Relaxed structures: LaAsP2

Biaxial strain was applied to LaAsP2 in the (010) plane. Positive strain is tensile. Indices refer to the conventional cell of the ordered crystal (C2/m). The atoms and the rest of the lattice relaxed, so that the only stress is the imposed one.

LaAsP2 (C2/m), relaxed in PBEsol (VASP):
{"group": "C2/m", "cell": {"a": 9.082, "b": 7.291, "c": 5.385, "beta": 112.44}, "sites": [["As", "4i", 0.0008, 0, 0.7658], ["La", "4i", 0.1612, 0.5, 0.3292], ["P", "8j", 0.1448, 0.2856, 0.8085]]}

LaAsP2 (C2/m), relaxed in r2SCAN (VASP):
{"group": "C2/m", "cell": {"a": 9.165, "b": 7.438, "c": 5.462, "beta": 112.43}, "sites": [["As", "4i", 0.0036, 0, 0.7701], ["La", "4i", 0.1611, 0.5, 0.3335], ["P", "8j", 0.1448, 0.2798, 0.8113]]}

LaAsP2 (C2/m), relaxed in PBE (SIESTA):
{"group": "C2/m", "cell": {"a": 9.275, "b": 7.418, "c": 5.515, "beta": 112.38}, "sites": [["As", "4i", 0.0012, 0, 0.7687], ["La", "4i", 0.1616, 0.5, 0.332], ["P", "8j", 0.1453, 0.2852, 0.808]]}

LaAsP2 (C2/m), -3% biaxial strain in the (010) plane, relaxed in PBEsol (VASP):
{"group": "C2/m", "cell": {"a": 8.809, "b": 7.523, "c": 5.223, "beta": 112.44}, "sites": [["As", "4i", 0.001, 0, 0.764], ["La", "4i", 0.1605, 0.5, 0.3256], ["P", "8j", 0.143, 0.2821, 0.8045]]}

LaAsP2 (C2/m), -3% biaxial strain in the (010) plane, relaxed in r2SCAN (VASP):
{"group": "C2/m", "cell": {"a": 8.889, "b": 7.672, "c": 5.297, "beta": 112.42}, "sites": [["As", "4i", 0.004, 0, 0.7687], ["La", "4i", 0.1613, 0.5, 0.3304], ["P", "8j", 0.143, 0.2778, 0.8086]]}

LaAsP2 (C2/m), -3% biaxial strain in the (010) plane, relaxed in PBE (SIESTA):
{"group": "C2/m", "cell": {"a": 8.994, "b": 7.634, "c": 5.35, "beta": 112.37}, "sites": [["As", "4i", 0.0013, 0, 0.7662], ["La", "4i", 0.1618, 0.5, 0.3294], ["P", "8j", 0.1437, 0.2826, 0.8051]]}

LaAsP2 (C2/m), -1.5% biaxial strain in the (010) plane, relaxed in PBEsol (VASP):
{"group": "C2/m", "cell": {"a": 8.945, "b": 7.404, "c": 5.304, "beta": 112.44}, "sites": [["As", "4i", 0.0007, 0, 0.7647], ["La", "4i", 0.1609, 0.5, 0.3274], ["P", "8j", 0.1439, 0.2837, 0.8066]]}

LaAsP2 (C2/m), -1.5% biaxial strain in the (010) plane, relaxed in r2SCAN (VASP):
{"group": "C2/m", "cell": {"a": 9.026, "b": 7.55, "c": 5.379, "beta": 112.42}, "sites": [["As", "4i", 0.0037, 0, 0.7694], ["La", "4i", 0.1613, 0.5, 0.332], ["P", "8j", 0.1439, 0.279, 0.8101]]}

LaAsP2 (C2/m), -1.5% biaxial strain in the (010) plane, relaxed in PBE (SIESTA):
{"group": "C2/m", "cell": {"a": 9.133, "b": 7.522, "c": 5.432, "beta": 112.37}, "sites": [["As", "4i", 0.0011, 0, 0.7674], ["La", "4i", 0.1617, 0.5, 0.3308], ["P", "8j", 0.1446, 0.284, 0.8068]]}

LaAsP2 (C2/m), +1.5% biaxial strain in the (010) plane, relaxed in PBEsol (VASP):
{"group": "C2/m", "cell": {"a": 9.217, "b": 7.201, "c": 5.465, "beta": 112.44}, "sites": [["As", "4i", 0.0011, 0, 0.7674], ["La", "4i", 0.1613, 0.5, 0.3303], ["P", "8j", 0.1454, 0.287, 0.8101]]}

LaAsP2 (C2/m), +1.5% biaxial strain in the (010) plane, relaxed in r2SCAN (VASP):
{"group": "C2/m", "cell": {"a": 9.301, "b": 7.344, "c": 5.543, "beta": 112.42}, "sites": [["As", "4i", 0.0039, 0, 0.7718], ["La", "4i", 0.1604, 0.5, 0.335], ["P", "8j", 0.1455, 0.2802, 0.8122]]}

LaAsP2 (C2/m), +1.5% biaxial strain in the (010) plane, relaxed in PBE (SIESTA):
{"group": "C2/m", "cell": {"a": 9.411, "b": 7.335, "c": 5.598, "beta": 112.37}, "sites": [["As", "4i", 0.0013, 0, 0.7705], ["La", "4i", 0.1611, 0.5, 0.3329], ["P", "8j", 0.1457, 0.2859, 0.8092]]}

LaAsP2 (C2/m), +3% biaxial strain in the (010) plane, relaxed in PBEsol (VASP):
{"group": "C2/m", "cell": {"a": 9.354, "b": 7.119, "c": 5.546, "beta": 112.44}, "sites": [["As", "4i", 0.0015, 0, 0.769], ["La", "4i", 0.161, 0.5, 0.3309], ["P", "8j", 0.146, 0.288, 0.8114]]}

LaAsP2 (C2/m), +3% biaxial strain in the (010) plane, relaxed in r2SCAN (VASP):
{"group": "C2/m", "cell": {"a": 9.439, "b": 7.264, "c": 5.625, "beta": 112.42}, "sites": [["As", "4i", 0.0041, 0, 0.7736], ["La", "4i", 0.1594, 0.5, 0.3355], ["P", "8j", 0.1459, 0.28, 0.8125]]}

LaAsP2 (C2/m), +3% biaxial strain in the (010) plane, relaxed in PBE (SIESTA):
{"group": "C2/m", "cell": {"a": 9.55, "b": 7.262, "c": 5.681, "beta": 112.37}, "sites": [["As", "4i", 0.0015, 0, 0.7722], ["La", "4i", 0.1602, 0.5, 0.333], ["P", "8j", 0.1462, 0.2861, 0.81]]}

LaAsP2 (C2/m), +3% biaxial strain in the (010) plane, other dimensions held, relaxed in PBEsol (VASP):
{"group": "C2/m", "cell": {"a": 9.354, "b": 7.292, "c": 5.546, "beta": 112.44}, "sites": [["As", "4i", 0.0031, 0, 0.7696], ["La", "4i", 0.1614, 0.5, 0.3308], ["P", "8j", 0.1458, 0.2851, 0.811]]}

LaAsP2 (C2/m), +3% biaxial strain in the (010) plane, other dimensions held, relaxed in r2SCAN (VASP):
{"group": "C2/m", "cell": {"a": 9.439, "b": 7.437, "c": 5.625, "beta": 112.42}, "sites": [["As", "4i", 0.0056, 0, 0.7742], ["La", "4i", 0.1602, 0.5, 0.3355], ["P", "8j", 0.1462, 0.2779, 0.8127]]}

LaAsP2 (C2/m), +3% biaxial strain in the (010) plane, other dimensions held, relaxed in PBE (SIESTA):
{"group": "C2/m", "cell": {"a": 9.55, "b": 7.42, "c": 5.681, "beta": 112.37}, "sites": [["As", "4i", 0.0029, 0, 0.7726], ["La", "4i", 0.1606, 0.5, 0.3338], ["P", "8j", 0.1464, 0.2835, 0.8097]]}
